Relaxed structures: LiCaAlN2

In LiCaAlN2, one Ca atom in 8 was replaced by Ag, In or Bi. All runs used one cell of 40 atoms, in which the atoms and the lattice relaxed.

LiCaAlN2 (P21/c), relaxed in HSE06:
{"group": "P2_1/c", "cell": {"a": 5.741, "b": 6.839, "c": 5.777, "beta": 90.19}, "sites": [["Al", "4e", 0.1203, 0.14, 0.5733], ["Ca", "4e", 0.4719, 0.6285, 0.2589], ["Li", "4e", 0.1312, 0.5984, 0.5919], ["N", "4e", 0.2117, 0.6065, 0.9343], ["N", "4e", 0.2315, 0.1468, 0.8927]]}

LiCaAlN2 (P21/c), relaxed in PBEsol:
{"group": "P2_1/c", "cell": {"a": 5.731, "b": 6.821, "c": 5.774, "beta": 90.17}, "sites": [["Al", "4e", 0.1216, 0.1399, 0.5743], ["Ca", "4e", 0.4726, 0.6284, 0.2585], ["Li", "4e", 0.1332, 0.5994, 0.5908], ["N", "4e", 0.2133, 0.6078, 0.9341], ["N", "4e", 0.2338, 0.1456, 0.8939]]}

LiCaAlN2 (P21/c), relaxed in r2SCAN:
{"group": "P2_1/c", "cell": {"a": 5.751, "b": 6.845, "c": 5.783, "beta": 90.19}, "sites": [["Al", "4e", 0.1205, 0.1398, 0.5735], ["Ca", "4e", 0.4722, 0.6285, 0.2591], ["Li", "4e", 0.132, 0.5989, 0.5914], ["N", "4e", 0.2116, 0.6067, 0.9344], ["N", "4e", 0.2314, 0.147, 0.8927]]}

LiCaAlN2 (P21/c), relaxed in r2SCAN+D3(BJ)-ATM:
{"group": "P2_1/c", "cell": {"a": 5.731, "b": 6.817, "c": 5.761, "beta": 90.16}, "sites": [["Al", "4e", 0.1205, 0.1397, 0.5742], ["Ca", "4e", 0.4729, 0.6283, 0.2592], ["Li", "4e", 0.1325, 0.5993, 0.5905], ["N", "4e", 0.2122, 0.6069, 0.9339], ["N", "4e", 0.2314, 0.1464, 0.8935]]}

LiCaAlN2 (P21/c), relaxed in HSEsol:
{"group": "P2_1/c", "cell": {"a": 5.701, "b": 6.793, "c": 5.741, "beta": 90.17}, "sites": [["Al", "4e", 0.3794, 0.6399, 0.9257], ["Ca", "4e", 0.0271, 0.1283, 0.241], ["Li", "4e", 0.3678, 0.0993, 0.9093], ["N", "4e", 0.2676, 0.6463, 0.6065], ["N", "4e", 0.2874, 0.1068, 0.566]]}

Ag substituting for Ca in LiCaAlN2 (P21/c), 1 in 8, spin-polarized, relaxed in HSE06:
40
Lattice="-5.7252 0.0105 -5.7364 5.8054 -0.0754 -5.7639 5.816 -6.8563 -0.0519" pbc="T T T"
Li 0.867 -0.762 -11
Ca 2.81 -2.6 -10.021
Li 5.088 -4.185 -9.168
Al -0.629 -1.013 -9.056
N 1.28 -0.778 -9.012
N 4.667 -6.185 -8.31
Al 6.573 -5.975 -8.228
Li 0.839 -2.78 -8.125
N 4.474 -2.486 -8.035
N -1.206 -2.448 -7.991
Ca 3.127 -4.352 -7.253
Ca -3 -0.907 -7.189
Ca 2.785 -0.957 -7.108
N 7.23 -5.92 -6.407
N 1.4 -5.838 -6.379
Li 5.113 -6.235 -6.304
N 7.059 -2.751 -6.18
Al 5.141 -2.586 -6.222
N 1.272 -2.707 -6.14
Al -0.659 -2.473 -6.135
N 4.695 -4.3 -5.486
Al 6.573 -4.455 -5.381
N -1.147 -4.167 -5.382
Al 0.762 -4.388 -5.336
Li 0.839 -0.757 -5.168
N 4.459 -1.128 -5.149
N -1.3 -1.014 -5.126
Ca 8.832 -6.077 -4.394
Ca 3.119 -5.948 -4.42
Ag 2.784 -2.611 -4.31
N 1.389 -4.417 -3.529
N 7.17 -4.449 -3.525
Li 5.027 -4.079 -3.509
Al -0.699 -0.928 -3.279
N 1.175 -0.672 -3.211
N 4.572 -6.106 -2.526
Al 6.482 -5.874 -2.477
Li 0.843 -2.683 -2.453
Ca 3.094 -4.292 -1.564
Li 5.022 -6.141 -0.554

Ag substituting for Ca in LiCaAlN2 (P21/c), 1 in 8, spin-polarized, relaxed in PBEsol:
40
Lattice="-5.7243 0.0072 -5.7459 5.7875 -0.068 -5.7565 5.8002 -6.8268 -0.0411" pbc="T T T"
Li 0.861 -0.759 -11.005
Ca 2.793 -2.586 -10.021
Li 5.048 -4.169 -9.153
Al -0.646 -1.009 -9.069
N 1.278 -0.779 -9.015
N 4.633 -6.149 -8.298
Al 6.553 -5.946 -8.21
Li 0.833 -2.766 -8.124
N 4.44 -2.477 -8.035
N -1.218 -2.446 -7.994
Ca 3.097 -4.322 -7.24
Ca -3.002 -0.905 -7.201
Ca 2.767 -0.957 -7.1
N 7.213 -5.902 -6.387
N 1.397 -5.823 -6.373
Li 5.078 -6.208 -6.29
N 1.254 -2.684 -6.151
N 7.048 -2.729 -6.176
Al 5.118 -2.563 -6.222
Al -0.675 -2.462 -6.14
N 4.668 -4.284 -5.48
Al 6.561 -4.431 -5.363
N -1.173 -4.161 -5.378
Al 0.755 -4.363 -5.333
N 4.443 -1.103 -5.152
Li 0.844 -0.77 -5.175
N -1.323 -0.999 -5.132
Ca 8.807 -6.048 -4.376
Ca 3.096 -5.921 -4.412
Ag 2.773 -2.591 -4.308
N 1.387 -4.396 -3.519
N 7.161 -4.419 -3.51
Li 4.993 -4.055 -3.497
Al -0.714 -0.923 -3.287
N 1.176 -0.679 -3.213
N 4.549 -6.066 -2.518
Al 6.469 -5.841 -2.46
Li 0.849 -2.672 -2.463
Ca 3.08 -4.27 -1.557
Li 4.996 -6.116 -0.536

Ag substituting for Ca in LiCaAlN2 (P21/c), 1 in 8, spin-polarized, relaxed in r2SCAN:
40
Lattice="-5.7433 0.0077 -5.7502 5.8134 -0.0667 -5.7675 5.8222 -6.8522 -0.0433" pbc="T T T"
Li 0.864 -0.755 -11.017
Ca 2.808 -2.594 -10.033
Li 5.081 -4.181 -9.172
Al -0.637 -1.009 -9.073
N 1.277 -0.775 -9.024
N 4.663 -6.177 -8.312
Al 6.576 -5.968 -8.228
Li 0.834 -2.777 -8.135
N 4.476 -2.475 -8.041
N -1.21 -2.444 -8.001
Ca 3.118 -4.34 -7.256
Ca -3.012 -0.908 -7.205
Ca 2.781 -0.957 -7.109
N 7.231 -5.912 -6.406
N 1.392 -5.834 -6.387
Li 5.107 -6.229 -6.301
N 1.254 -2.701 -6.156
N 7.069 -2.744 -6.185
Al 5.148 -2.573 -6.229
Al -0.669 -2.472 -6.146
N 4.697 -4.288 -5.488
Al 6.582 -4.444 -5.379
N -1.164 -4.168 -5.388
Al 0.754 -4.379 -5.344
N 4.481 -1.113 -5.154
Li 0.841 -0.767 -5.18
N -1.311 -1.012 -5.133
Ca 8.844 -6.069 -4.39
Ca 3.112 -5.942 -4.421
Ag 2.787 -2.602 -4.303
N 1.376 -4.425 -3.53
N 7.177 -4.444 -3.524
Li 5.025 -4.073 -3.504
Al -0.708 -0.926 -3.287
N 1.173 -0.675 -3.217
N 4.577 -6.097 -2.525
Al 6.491 -5.867 -2.472
Li 0.845 -2.683 -2.462
Ca 3.092 -4.287 -1.563
Li 5.023 -6.137 -0.544

Ag substituting for Ca in LiCaAlN2 (P21/c), 1 in 8, spin-polarized, relaxed in r2SCAN+D3(BJ)-ATM:
40
Lattice="-5.7252 0.0073 -5.7314 5.7902 -0.0645 -5.7437 5.8001 -6.8228 -0.0397" pbc="T T T"
Li 0.859 -0.754 -10.98
Ca 2.796 -2.582 -9.994
Li 5.055 -4.162 -9.13
Al -0.637 -1.003 -9.043
N 1.272 -0.771 -8.992
N 4.639 -6.147 -8.276
Al 6.547 -5.94 -8.191
Li 0.83 -2.761 -8.108
N 4.457 -2.466 -8.013
N -1.21 -2.436 -7.977
Ca 3.099 -4.32 -7.227
Ca -3.001 -0.902 -7.178
Ca 2.772 -0.95 -7.082
N 7.201 -5.889 -6.374
N 1.384 -5.814 -6.358
Li 5.083 -6.199 -6.272
N 7.044 -2.73 -6.161
Al 5.127 -2.56 -6.206
N 1.249 -2.688 -6.135
Al -0.67 -2.461 -6.127
N 4.673 -4.269 -5.461
Al 6.554 -4.424 -5.351
N -1.167 -4.151 -5.365
Al 0.747 -4.36 -5.32
Li 0.838 -0.764 -5.166
N 4.462 -1.102 -5.137
N -1.31 -1.003 -5.119
Ca 8.807 -6.042 -4.37
Ca 3.095 -5.917 -4.403
Ag 2.779 -2.592 -4.285
N 1.368 -4.401 -3.511
N 7.149 -4.421 -3.503
Li 5.003 -4.058 -3.482
Al -0.706 -0.922 -3.279
N 1.171 -0.674 -3.209
N 4.556 -6.07 -2.51
Al 6.465 -5.842 -2.456
Li 0.842 -2.67 -2.455
Ca 3.076 -4.267 -1.555
Li 5.001 -6.11 -0.534

In substituting for Ca in LiCaAlN2 (P21/c), 1 in 8, spin-polarized, relaxed in HSE06:
40
Lattice="-5.7669 -0.0047 -5.8095 5.7842 -0.0037 -5.7742 5.7751 -6.8319 0.0127" pbc="T T T"
Li 0.792 -0.699 -11.055
Ca 2.726 -2.534 -10.08
Li 5.016 -4.124 -9.201
Al -0.673 -1.004 -9.093
N 1.245 -0.756 -9.063
N 4.556 -6.143 -8.299
Al 6.475 -5.923 -8.239
Li 0.805 -2.743 -8.106
N -1.158 -2.407 -7.955
N 4.446 -2.422 -8.04
Ca 3.073 -4.315 -7.274
Ca -3.033 -0.917 -7.248
Ca 2.752 -0.877 -7.176
N 1.331 -5.841 -6.442
N 7.155 -5.846 -6.414
Li 5.005 -6.147 -6.322
N 7.009 -2.686 -6.165
Al 5.083 -2.505 -6.197
N 1.272 -2.706 -6.098
Al -0.664 -2.455 -6.147
N 4.627 -4.225 -5.475
Al 0.681 -4.429 -5.359
Al 6.519 -4.391 -5.376
N -1.211 -4.156 -5.411
Li 0.73 -0.575 -5.256
N -1.327 -0.996 -5.143
N 4.437 -1.048 -5.139
Ca 8.856 -5.952 -4.377
Ca 3.079 -5.916 -4.39
In 2.539 -2.435 -4.289
N 1.253 -4.484 -3.54
N 7.134 -4.408 -3.515
Li 5 -3.952 -3.49
Al -0.713 -0.955 -3.309
N 1.185 -0.691 -3.306
N 4.549 -6.103 -2.498
Al 6.451 -5.835 -2.474
Li 0.748 -2.791 -2.358
Ca 3.087 -4.246 -1.557
Li 5.009 -6.169 -0.542

In substituting for Ca in LiCaAlN2 (P21/c), 1 in 8, spin-polarized, relaxed in PBEsol (doubtful):
40
Lattice="-5.7538 -0.0059 -5.7897 5.7913 -0.003 -5.7748 5.771 -6.8147 0.0022" pbc="T T T"
Li 0.824 -0.694 -11.045
Ca 2.747 -2.529 -10.065
Li 5.018 -4.118 -9.184
Al -0.662 -0.996 -9.097
N 1.267 -0.763 -9.045
N 4.56 -6.122 -8.29
Al 6.491 -5.91 -8.221
Li 0.819 -2.738 -8.113
N -1.184 -2.418 -7.974
N 4.439 -2.419 -8.046
Ca 3.08 -4.3 -7.264
Ca -3.018 -0.906 -7.23
Ca 2.761 -0.883 -7.163
N 1.361 -5.826 -6.418
N 7.176 -5.844 -6.398
Li 5.006 -6.138 -6.303
N 7.034 -2.676 -6.175
Al 5.098 -2.49 -6.21
N 1.263 -2.682 -6.109
Al -0.679 -2.451 -6.147
N 4.632 -4.216 -5.475
Al 6.536 -4.379 -5.369
N -1.215 -4.156 -5.401
Al 0.695 -4.406 -5.345
N 4.47 -1.011 -5.166
Li 0.763 -0.621 -5.246
N -1.341 -0.985 -5.145
Ca 3.068 -5.903 -4.388
Ca 8.849 -5.944 -4.381
In 2.604 -2.455 -4.289
N 1.27 -4.462 -3.518
N 7.152 -4.39 -3.51
Li 4.988 -3.986 -3.482
Al -0.722 -0.943 -3.307
N 1.186 -0.7 -3.279
N 4.541 -6.063 -2.509
Al 6.461 -5.819 -2.467
Li 0.768 -2.752 -2.381
Ca 3.07 -4.245 -1.548
Li 4.993 -6.138 -0.541

In substituting for Ca in LiCaAlN2 (P21/c), 1 in 8, spin-polarized, relaxed in r2SCAN:
40
Lattice="-5.7789 -0.0068 -5.8145 5.7966 -0.0033 -5.7797 5.7858 -6.8366 0.0115" pbc="T T T"
Li 0.798 -0.703 -11.07
Ca 2.734 -2.537 -10.088
Li 5.021 -4.132 -9.207
Al -0.672 -1.004 -9.104
N 1.25 -0.758 -9.07
N 4.566 -6.147 -8.307
Al 6.49 -5.929 -8.244
Li 0.811 -2.745 -8.116
N -1.156 -2.407 -7.964
N 4.455 -2.422 -8.049
Ca 3.077 -4.319 -7.282
Ca -3.038 -0.92 -7.258
Ca 2.759 -0.88 -7.18
N 1.332 -5.845 -6.447
N 7.167 -5.849 -6.418
Li 5.011 -6.153 -6.323
N 7.025 -2.688 -6.174
Al -0.67 -2.459 -6.153
Al 5.096 -2.507 -6.208
N 1.271 -2.708 -6.105
N 4.637 -4.227 -5.482
Al 0.682 -4.431 -5.365
Al 6.534 -4.392 -5.379
N -1.216 -4.162 -5.418
Li 0.74 -0.589 -5.262
N -1.331 -0.998 -5.148
N 4.455 -1.047 -5.146
Ca 8.869 -5.959 -4.382
Ca 3.079 -5.921 -4.396
In 2.559 -2.448 -4.292
N 1.248 -4.492 -3.544
N 7.147 -4.412 -3.518
Li 5.003 -3.963 -3.489
Al -0.719 -0.952 -3.313
N 1.181 -0.69 -3.305
N 4.557 -6.101 -2.503
Al 6.465 -5.839 -2.474
Li 0.756 -2.784 -2.372
Ca 3.088 -4.247 -1.56
Li 5.011 -6.168 -0.539

In substituting for Ca in LiCaAlN2 (P21/c), 1 in 8, spin-polarized, relaxed in r2SCAN+D3(BJ)-ATM:
40
Lattice="-5.759 -0.0066 -5.793 5.7741 -0.0031 -5.7557 5.7646 -6.8088 0.0129" pbc="T T T"
Li 0.796 -0.702 -11.032
Ca 2.726 -2.528 -10.048
Li 4.997 -4.117 -9.164
Al -0.67 -0.999 -9.074
N 1.247 -0.754 -9.038
N 4.544 -6.121 -8.271
Al 6.463 -5.904 -8.205
Li 0.81 -2.732 -8.09
N 4.436 -2.415 -8.022
N -1.153 -2.401 -7.939
Ca 3.06 -4.301 -7.254
Ca -3.025 -0.916 -7.23
Ca 2.75 -0.875 -7.151
N 1.326 -5.825 -6.416
N 7.139 -5.828 -6.386
Li 4.989 -6.128 -6.29
N 7.001 -2.676 -6.151
Al 5.077 -2.495 -6.188
N 1.268 -2.695 -6.084
Al -0.668 -2.449 -6.133
N 4.613 -4.208 -5.455
Al 6.507 -4.373 -5.351
N -1.217 -4.146 -5.394
Al 0.677 -4.413 -5.34
Li 0.741 -0.595 -5.245
N -1.328 -0.99 -5.134
N 4.437 -1.038 -5.131
Ca 3.06 -5.899 -4.379
Ca 8.83 -5.936 -4.363
In 2.563 -2.444 -4.274
N 1.243 -4.469 -3.524
N 7.121 -4.39 -3.497
Li 4.982 -3.956 -3.465
Al -0.717 -0.946 -3.304
N 1.179 -0.687 -3.294
N 4.536 -6.073 -2.489
Al 6.44 -5.816 -2.458
Li 0.757 -2.767 -2.37
Ca 3.07 -4.228 -1.554
Li 4.988 -6.14 -0.53

Bi substituting for Ca in LiCaAlN2 (P21/c), 1 in 8, spin-polarized, relaxed in HSE06:
40
Lattice="-5.8103 -0.0418 -5.796 5.8567 0.0542 -5.7897 5.7768 -6.8291 0.0105" pbc="T T T"
Li 0.86 -0.672 -11.029
Ca 2.764 -2.527 -10.075
Li 5.052 -4.094 -9.195
Al -0.619 -0.986 -9.083
N 1.293 -0.753 -9.023
N 4.569 -6.134 -8.286
Al 6.499 -5.9 -8.234
Li 0.793 -2.772 -8.112
N -1.2 -2.403 -7.98
N 4.481 -2.376 -8.041
Ca 3.08 -4.301 -7.269
Ca -3.044 -0.92 -7.204
Ca 2.78 -0.828 -7.179
N 1.328 -5.879 -6.438
N 7.177 -5.809 -6.416
Li 5.008 -6.099 -6.328
N 7.105 -2.671 -6.191
Al -0.703 -2.483 -6.157
Al 5.182 -2.434 -6.218
N 1.197 -2.828 -6.144
N 4.663 -4.151 -5.479
Al 6.568 -4.349 -5.383
N -1.276 -4.179 -5.403
Al 0.62 -4.498 -5.349
N 4.69 -0.932 -5.164
Li 0.711 -0.473 -5.225
N -1.344 -1.009 -5.137
Ca 3.055 -5.912 -4.379
Ca 8.965 -5.888 -4.422
Bi 2.552 -2.278 -4.389
N 1.183 -4.552 -3.536
N 7.178 -4.404 -3.525
Li 5.024 -3.945 -3.494
Al -0.753 -0.965 -3.29
N 1.142 -0.736 -3.237
N 4.559 -6.083 -2.515
Al 6.476 -5.825 -2.477
Li 0.739 -2.819 -2.369
Ca 3.064 -4.239 -1.565
Li 5.044 -6.227 -0.569

Bi substituting for Ca in LiCaAlN2 (P21/c), 1 in 8, spin-polarized, relaxed in PBEsol:
40
Lattice="-5.8072 -0.0457 -5.8014 5.8422 0.047 -5.7836 5.7698 -6.8002 0.0096" pbc="T T T"
Li 0.856 -0.678 -11.041
Ca 2.756 -2.524 -10.077
Li 5.022 -4.087 -9.192
Al -0.63 -0.977 -9.09
N 1.293 -0.752 -9.03
N 4.549 -6.099 -8.283
Al 6.489 -5.872 -8.22
Li 0.789 -2.769 -8.131
N -1.22 -2.403 -7.997
N 4.455 -2.377 -8.044
Ca 3.068 -4.288 -7.269
Ca -3.05 -0.92 -7.211
Ca 2.755 -0.853 -7.171
N 1.337 -5.864 -6.433
N 7.174 -5.8 -6.402
Li 4.987 -6.093 -6.307
N 1.189 -2.801 -6.173
N 7.097 -2.653 -6.188
Al -0.719 -2.474 -6.169
Al 5.165 -2.423 -6.226
N 4.64 -4.143 -5.476
Al 0.621 -4.472 -5.358
Al 6.561 -4.334 -5.369
N -1.292 -4.176 -5.41
N 4.666 -0.92 -5.166
Li 0.737 -0.536 -5.231
N -1.362 -1 -5.145
Ca 3.03 -5.902 -4.376
Ca 8.93 -5.878 -4.409
Bi 2.609 -2.331 -4.368
N 1.185 -4.511 -3.537
N 7.179 -4.377 -3.516
Li 5 -3.972 -3.475
Al -0.76 -0.954 -3.298
N 1.15 -0.739 -3.23
N 4.547 -6.036 -2.522
Al 6.479 -5.802 -2.466
Li 0.749 -2.782 -2.386
Ca 3.054 -4.227 -1.553
Li 5.011 -6.177 -0.564

Bi substituting for Ca in LiCaAlN2 (P21/c), 1 in 8, spin-polarized, relaxed in r2SCAN:
40
Lattice="-5.8247 -0.0428 -5.8033 5.8701 0.0487 -5.7958 5.7933 -6.8345 0.0072" pbc="T T T"
Li 0.866 -0.683 -11.048
Ca 2.774 -2.535 -10.087
Li 5.059 -4.108 -9.204
Al -0.619 -0.988 -9.094
N 1.296 -0.756 -9.035
N 4.583 -6.143 -8.299
Al 6.518 -5.909 -8.242
Li 0.799 -2.778 -8.129
N 4.492 -2.381 -8.051
N -1.199 -2.406 -7.991
Ca 3.086 -4.307 -7.279
Ca -3.05 -0.923 -7.214
Ca 2.784 -0.838 -7.183
N 1.332 -5.884 -6.445
N 7.197 -5.817 -6.425
Li 5.018 -6.11 -6.33
N 1.195 -2.831 -6.163
N 7.125 -2.676 -6.201
Al -0.708 -2.488 -6.168
Al 5.197 -2.444 -6.231
N 4.681 -4.163 -5.492
Al 0.624 -4.498 -5.357
Al 6.589 -4.357 -5.389
N -1.278 -4.187 -5.413
N 4.706 -0.943 -5.17
Li 0.723 -0.494 -5.233
N -1.348 -1.013 -5.143
Ca 3.056 -5.919 -4.387
Ca 8.981 -5.9 -4.428
Bi 2.575 -2.284 -4.392
N 1.181 -4.556 -3.542
N 7.197 -4.411 -3.53
Li 5.031 -3.962 -3.497
Al -0.759 -0.961 -3.295
N 1.137 -0.733 -3.23
N 4.572 -6.082 -2.522
Al 6.495 -5.831 -2.477
Li 0.748 -2.811 -2.384
Ca 3.069 -4.241 -1.571
Li 5.048 -6.222 -0.566

Bi substituting for Ca in LiCaAlN2 (P21/c), 1 in 8, spin-polarized, relaxed in r2SCAN+D3(BJ)-ATM:
40
Lattice="-5.8072 -0.0439 -5.7834 5.8471 0.0464 -5.7705 5.7736 -6.8028 0.0078" pbc="T T T"
Li 0.86 -0.683 -11.012
Ca 2.763 -2.526 -10.046
Li 5.031 -4.095 -9.163
Al -0.619 -0.983 -9.065
N 1.293 -0.753 -9.003
N 4.561 -6.114 -8.262
Al 6.491 -5.882 -8.203
Li 0.796 -2.765 -8.104
N -1.199 -2.4 -7.967
N 4.473 -2.375 -8.023
Ca 3.071 -4.289 -7.252
Ca -3.04 -0.919 -7.188
Ca 2.775 -0.839 -7.152
N 1.327 -5.86 -6.416
N 7.171 -5.796 -6.392
Li 4.996 -6.086 -6.295
N 7.1 -2.663 -6.177
Al 5.177 -2.432 -6.208
N 1.188 -2.813 -6.143
Al -0.71 -2.478 -6.149
N 4.658 -4.144 -5.465
Al 6.563 -4.337 -5.361
N -1.281 -4.172 -5.393
Al 0.619 -4.476 -5.337
N 4.689 -0.933 -5.153
Li 0.725 -0.514 -5.222
N -1.348 -1.006 -5.13
Ca 3.037 -5.895 -4.371
Ca 8.938 -5.88 -4.408
Bi 2.578 -2.291 -4.368
N 1.175 -4.527 -3.525
N 7.172 -4.386 -3.509
Li 5.01 -3.957 -3.473
Al -0.756 -0.955 -3.287
N 1.138 -0.731 -3.222
N 4.553 -6.05 -2.511
Al 6.473 -5.805 -2.462
Li 0.745 -2.793 -2.381
Ca 3.052 -4.222 -1.566
Li 5.023 -6.182 -0.558

Bi substituting for Ca in LiCaAlN2 (P21/c), 1 in 8, spin-polarized, relaxed in HSEsol:
40
Lattice="-5.7735 -0.043 -5.763 5.8138 0.0536 -5.7509 5.7366 -6.7781 0.0122" pbc="T T T"
Li 0.853 -0.67 -10.97
Ca 2.744 -2.51 -10.01
Li 5.004 -4.072 -9.13
Al -0.619 -0.976 -9.033
N 1.287 -0.748 -8.969
N 4.528 -6.086 -8.229
Al 6.451 -5.856 -8.172
Li 0.79 -2.747 -8.066
N 4.444 -2.361 -7.993
N -1.2 -2.387 -7.937
Ca 3.052 -4.269 -7.224
Ca -3.022 -0.913 -7.161
Ca 2.765 -0.825 -7.13
N 1.323 -5.837 -6.395
N 7.134 -5.77 -6.367
Li 4.965 -6.055 -6.274
N 7.059 -2.647 -6.152
Al 5.142 -2.414 -6.181
N 1.185 -2.798 -6.105
Al -0.709 -2.467 -6.124
N -1.279 -4.154 -5.371
N 4.623 -4.121 -5.441
Al 0.612 -4.462 -5.315
Al 6.523 -4.316 -5.341
Li 0.713 -0.499 -5.207
N -1.346 -0.999 -5.11
N 4.654 -0.916 -5.135
Ca 3.022 -5.872 -4.352
Ca 8.89 -5.85 -4.391
Bi 2.547 -2.281 -4.351
N 1.172 -4.512 -3.51
N 7.133 -4.366 -3.495
Li 4.983 -3.932 -3.459
Al -0.75 -0.955 -3.277
N 1.142 -0.733 -3.225
N 4.524 -6.031 -2.499
Al 6.435 -5.782 -2.455
Li 0.734 -2.79 -2.362
Ca 3.034 -4.206 -1.555
Li 4.997 -6.163 -0.557
